Relaxed structures: AsP3

In AsP3, one As atom in 18 was replaced by Si or Sb. All runs used one cell of 72 atoms, in which the atoms and the lattice relaxed.

Si substituting for As in AsP3 (R3), 1 in 18, relaxed in r2SCAN:
{"group": "R3", "cell": {"a": 13.674, "c": 27.405}, "sites": [["As", "3a", 0, 0, 0.1678], ["As", "3a", 0, 0, 0.3339], ["As", "3a", 0, 0, 0.501], ["As", "3a", 0, 0, 0.6687], ["As", "3a", 0, 0, 0.8337], ["As", "9b", 0.0001, 0.3352, 0.9454], ["As", "9b", 0.0014, 0.334, 0.1125], ["As", "9b", 0.0019, 0.6676, 0.7234], ["As", "9b", 0.0056, 0.6685, 0.5571], ["P", "9b", 0.0298, 0.1663, 0.8741], ["P", "9b", 0.0307, 0.8305, 0.2632], ["P", "9b", 0.0326, 0.1671, 0.0401], ["P", "9b", 0.0326, 0.8337, 0.4296], ["P", "9b", 0.0329, 0.5022, 0.8189], ["P", "9b", 0.0332, 0.5034, 0.9853], ["P", "9b", 0.0332, 0.1683, 0.7084], ["P", "9b", 0.0332, 0.4995, 0.4863], ["P", "9b", 0.0337, 0.1681, 0.5408], ["P", "9b", 0.0341, 0.5003, 0.6523], ["P", "9b", 0.0345, 0.5005, 0.319], ["P", "9b", 0.0346, 0.5023, 0.1518], ["P", "9b", 0.0348, 0.835, 0.5967], ["P", "9b", 0.0353, 0.8424, 0.9309], ["P", "9b", 0.0353, 0.8374, 0.0961], ["P", "9b", 0.0356, 0.1687, 0.3738], ["P", "9b", 0.0356, 0.835, 0.7639], ["P", "9b", 0.0374, 0.1693, 0.2081], ["Si", "3a", 0, 0, 0.0042]]}

Si substituting for As in AsP3 (R3), 1 in 18, relaxed in PBEsol:
{"group": "R3", "cell": {"a": 13.439, "c": 26.239}, "sites": [["As", "3a", 0, 0, 0.1643], ["As", "3a", 0, 0, 0.3303], ["As", "3a", 0, 0, 0.4973], ["As", "3a", 0, 0, 0.6652], ["As", "3a", 0, 0, 0.8296], ["As", "9b", 0.0003, 0.3341, 0.9419], ["As", "9b", 0.0013, 0.3337, 0.1091], ["As", "9b", 0.0018, 0.6672, 0.7198], ["As", "9b", 0.0052, 0.6686, 0.5537], ["P", "9b", 0.0248, 0.1649, 0.8753], ["P", "9b", 0.0258, 0.8304, 0.2646], ["P", "9b", 0.0265, 0.1637, 0.041], ["P", "9b", 0.0276, 0.8332, 0.4308], ["P", "9b", 0.0282, 0.4991, 0.4878], ["P", "9b", 0.0282, 0.1671, 0.5421], ["P", "9b", 0.0282, 0.8424, 0.9321], ["P", "9b", 0.0282, 0.5017, 0.9865], ["P", "9b", 0.0283, 0.5021, 0.8201], ["P", "9b", 0.0284, 0.1678, 0.7097], ["P", "9b", 0.0291, 0.8342, 0.5978], ["P", "9b", 0.0293, 0.5002, 0.3201], ["P", "9b", 0.0293, 0.837, 0.0972], ["P", "9b", 0.0294, 0.5011, 0.1532], ["P", "9b", 0.0299, 0.1677, 0.3752], ["P", "9b", 0.03, 0.8336, 0.7651], ["P", "9b", 0.0312, 0.5014, 0.6534], ["P", "9b", 0.0317, 0.1683, 0.2093], ["Si", "3a", 0, 0, 0.9978]]}

Sb substituting for As in AsP3 (R3), 1 in 18, relaxed in r2SCAN:
{"group": "R3", "cell": {"a": 13.763, "c": 27.358}, "sites": [["As", "3a", 0, 0, 0.1674], ["As", "3a", 0, 0, 0.335], ["As", "3a", 0, 0, 0.5013], ["As", "3a", 0, 0, 0.6678], ["As", "3a", 0, 0, 0.836], ["As", "9b", 0.0002, 0.3348, 0.1128], ["As", "9b", 0.0007, 0.6645, 0.8898], ["As", "9b", 0.0007, 0.6671, 0.3905], ["As", "9b", 0.0022, 0.3334, 0.2786], ["P", "9b", 0.0267, 0.4968, 0.6519], ["P", "9b", 0.0328, 0.1674, 0.2075], ["P", "9b", 0.033, 0.4996, 0.8195], ["P", "9b", 0.0332, 0.8338, 0.597], ["P", "9b", 0.0341, 0.1679, 0.7076], ["P", "9b", 0.0342, 0.5008, 0.4855], ["P", "9b", 0.0343, 0.502, 0.1528], ["P", "9b", 0.0343, 0.5008, 0.3187], ["P", "9b", 0.0345, 0.8344, 0.4303], ["P", "9b", 0.0345, 0.1682, 0.3747], ["P", "9b", 0.0345, 0.5024, 0.9856], ["P", "9b", 0.0346, 0.8353, 0.7634], ["P", "9b", 0.0348, 0.8363, 0.2631], ["P", "9b", 0.0351, 0.1675, 0.5415], ["P", "9b", 0.0352, 0.1691, 0.875], ["P", "9b", 0.0366, 0.1777, 0.041], ["P", "9b", 0.0371, 0.8351, 0.0965], ["P", "9b", 0.0372, 0.8323, 0.9301], ["Sb", "3a", 0, 0, 0.9945]]}

Sb substituting for As in AsP3 (R3), 1 in 18, relaxed in PBEsol:
{"group": "R3", "cell": {"a": 13.566, "c": 26.232}, "sites": [["As", "3a", 0, 0, 0.1638], ["As", "3a", 0, 0, 0.332], ["As", "3a", 0, 0, 0.4978], ["As", "3a", 0, 0, 0.664], ["As", "3a", 0, 0, 0.8329], ["As", "9b", 0.0008, 0.6671, 0.3871], ["As", "9b", 0.001, 0.6632, 0.8861], ["As", "9b", 0.0016, 0.3334, 0.2752], ["As", "9b", 0.002, 0.3335, 0.4426], ["P", "9b", 0.0221, 0.4963, 0.6529], ["P", "9b", 0.0269, 0.1661, 0.2085], ["P", "9b", 0.0278, 0.8325, 0.5982], ["P", "9b", 0.0283, 0.498, 0.8208], ["P", "9b", 0.0293, 0.5012, 0.1543], ["P", "9b", 0.0294, 0.1669, 0.7085], ["P", "9b", 0.0294, 0.5002, 0.3197], ["P", "9b", 0.0295, 0.5001, 0.4864], ["P", "9b", 0.0296, 0.8345, 0.7644], ["P", "9b", 0.0298, 0.1673, 0.3761], ["P", "9b", 0.0298, 0.8331, 0.4316], ["P", "9b", 0.0301, 0.5011, 0.9868], ["P", "9b", 0.0306, 0.1664, 0.5427], ["P", "9b", 0.0309, 0.8366, 0.2641], ["P", "9b", 0.0313, 0.1688, 0.8762], ["P", "9b", 0.0318, 0.1768, 0.0423], ["P", "9b", 0.0325, 0.8297, 0.931], ["P", "9b", 0.0327, 0.8343, 0.0978], ["Sb", "3a", 0, 0, 0.9914]]}
